Relaxed structures: Sr4Mg5La

Films of Sr4Mg5La were cut with (110) or (101) faces. Each has the bulk's composition, and bare surfaces. Indices refer to the conventional cell of the ordered crystal (P4/mmm). The in-plane lattice was held at the bulk's, and all atoms relaxed.

The (110) surface of Sr4Mg5La (P4/mmm), 11.5 Å film, relaxed in r2SCAN:
40
Lattice="21.0147 0 0 0 5.8301 0 0 0 21.6157" pbc="T T F"
Sr 8.365 2.915 6.198
Sr 12.65 2.915 6.198
Sr 4.038 2.915 6.264
Sr 16.977 2.915 6.264
La 0 2.915 6.603
Mg 1.819 0 6.71
Mg 6.281 0 6.726
Mg 10.507 0 6.747
Mg 14.734 0 6.726
Mg 19.196 0 6.71
Mg 6.254 2.915 9.014
Mg 10.507 2.915 8.986
Mg 14.761 2.915 9.014
Mg 1.983 2.915 9.214
Mg 19.032 2.915 9.214
Sr 4.114 0 9.421
Sr 16.901 0 9.421
La 0 0 9.533
Sr 8.372 0 9.474
Sr 12.643 0 9.474
La 0 2.915 12.083
Sr 8.372 2.915 12.142
Sr 12.643 2.915 12.142
Sr 4.114 2.915 12.195
Sr 16.901 2.915 12.195
Mg 1.983 0 12.402
Mg 19.032 0 12.402
Mg 6.254 0 12.601
Mg 10.507 0 12.629
Mg 14.761 0 12.601
Mg 1.819 2.915 14.906
Mg 6.281 2.915 14.889
Mg 10.507 2.915 14.868
Mg 14.734 2.915 14.889
Mg 19.196 2.915 14.906
La 0 0 15.012
Sr 4.038 0 15.351
Sr 8.365 0 15.418
Sr 12.65 0 15.418
Sr 16.977 0 15.351

The (110) surface of Sr4Mg5La (P4/mmm), 11.5 Å film, relaxed in PBEsol:
40
Lattice="20.5863 0 0 0 5.7437 0 0 0 21.6157" pbc="T T F"
Sr 3.952 2.872 6.348
Sr 8.2 2.872 6.282
Sr 12.386 2.872 6.282
Sr 16.634 2.872 6.348
Mg 1.8 0 6.726
Mg 18.786 0 6.726
La 0 2.872 6.72
Mg 6.149 0 6.756
Mg 10.293 0 6.775
Mg 14.437 0 6.756
Mg 6.132 2.872 9.087
Mg 10.293 2.872 9.066
Mg 14.454 2.872 9.087
Mg 1.948 2.872 9.307
Mg 18.638 2.872 9.307
Sr 4.044 0 9.424
Sr 16.543 0 9.424
La 0 0 9.508
Sr 8.206 0 9.475
Sr 12.38 0 9.475
La 0 2.872 12.107
Sr 8.206 2.872 12.141
Sr 12.38 2.872 12.141
Sr 4.044 2.872 12.192
Sr 16.543 2.872 12.192
Mg 1.948 0 12.309
Mg 18.638 0 12.309
Mg 6.132 0 12.529
Mg 10.293 0 12.549
Mg 14.454 0 12.529
Mg 10.293 2.872 14.841
La 0 0 14.896
Mg 1.8 2.872 14.889
Mg 6.149 2.872 14.86
Mg 14.437 2.872 14.86
Mg 18.786 2.872 14.889
Sr 3.952 0 15.268
Sr 8.2 0 15.334
Sr 12.386 0 15.334
Sr 16.634 0 15.268

The (101) surface of Sr4Mg5La (P4/mmm), 12.0 Å film, relaxed in r2SCAN:
30
Lattice="21.4152 0 0 0 4.1225 0 0 0 24.248" pbc="T T F"
Sr 12.316 0 6.343
Mg 2.205 2.061 6.794
Sr 16.69 0 7.224
Mg 5.67 2.061 7.339
Mg 9.37 2.061 7.703
La 20.916 0 8.274
Mg 14.056 2.061 8.724
Sr 3.358 0 9.324
Mg 18.489 2.061 9.636
Sr 7.303 0 9.843
Sr 11.348 0 10.13
Mg 0.737 2.061 10.668
Sr 15.834 0 11.082
Mg 5.029 2.061 11.835
La 19.81 0 12.124
Mg 9.103 2.061 12.124
Mg 13.177 2.061 12.413
Sr 2.371 0 13.166
Mg 17.469 2.061 13.58
Sr 6.857 0 14.118
Sr 10.903 0 14.405
Mg 21.132 2.061 14.612
Sr 14.847 0 14.924
Mg 4.15 2.061 15.524
La 18.704 0 15.974
Mg 8.836 2.061 16.545
Mg 12.535 2.061 16.909
Sr 1.516 0 17.024
Mg 16.001 2.061 17.454
Sr 5.889 0 17.905

The (101) surface of Sr4Mg5La (P4/mmm), 12.0 Å film, relaxed in PBEsol:
30
Lattice="20.9831 0 0 0 4.0614 0 0 0 24.248" pbc="T T F"
Sr 12.078 0 6.386
Mg 1.986 2.031 6.869
Sr 16.378 0 7.282
Mg 5.612 2.031 7.38
Mg 9.236 2.031 7.754
La 20.444 0 8.405
Mg 13.777 2.031 8.731
Sr 3.293 0 9.301
Mg 18.046 2.031 9.739
Sr 7.187 0 9.843
Sr 11.149 0 10.163
Mg 0.75 2.031 10.721
Sr 15.446 0 11.108
Mg 4.959 2.031 11.758
La 19.411 0 12.124
Mg 8.919 2.031 12.124
Mg 12.879 2.031 12.49
Sr 2.392 0 13.14
Mg 17.088 2.031 13.527
Sr 6.69 0 14.085
Sr 10.651 0 14.405
Mg 20.776 2.031 14.509
Sr 14.545 0 14.947
Mg 4.061 2.031 15.517
La 18.378 0 15.843
Mg 8.602 2.031 16.494
Mg 12.227 2.031 16.869
Sr 1.46 0 16.966
Mg 15.852 2.031 17.379
Sr 5.76 0 17.862
